Relaxed structures: Te

A uniaxial stress strained pure Te along [11-20]. Positive strain is tensile. The atoms and the rest of the lattice relaxed, so that the only stress is the imposed one.

Te (P3221), -0.8% uniaxial strain along [11-20], relaxed in PBE+D3(BJ) (VASP):
{"group": "C2", "cell": {"a": 7.481, "b": 4.275, "c": 5.988, "beta": 90.28}, "sites": [["Te", "2a", 0, 0.7134, 0], ["Te", "4c", 0.1427, 0.1433, 0.6667]]}

Te (P3221), +0.8% uniaxial strain along [11-20], relaxed in PBE+D3(BJ) (VASP):
{"group": "C2", "cell": {"a": 7.45, "b": 4.344, "c": 5.961, "beta": 90.25}, "sites": [["Te", "2a", 0, 0.2843, 0], ["Te", "4c", 0.1428, 0.8578, 0.3334]]}

Te (P3221), +1.6% uniaxial strain along [11-20], relaxed in PBE+D3(BJ) (VASP):
{"group": "C2", "cell": {"a": 7.434, "b": 4.379, "c": 5.947, "beta": 90.5}, "sites": [["Te", "2a", 0, 0.2831, 0], ["Te", "4c", 0.1429, 0.8584, 0.3335]]}

Te (P3221), +1.6% uniaxial strain along [11-20], other dimensions held, relaxed in PBE+D3(BJ) (VASP):
{"group": "C2", "cell": {"a": 7.465, "b": 4.379, "c": 5.975, "beta": 90.0}, "sites": [["Te", "2a", 0, 0.7195, 0], ["Te", "4c", 0.1424, 0.1403, 0.6671]]}
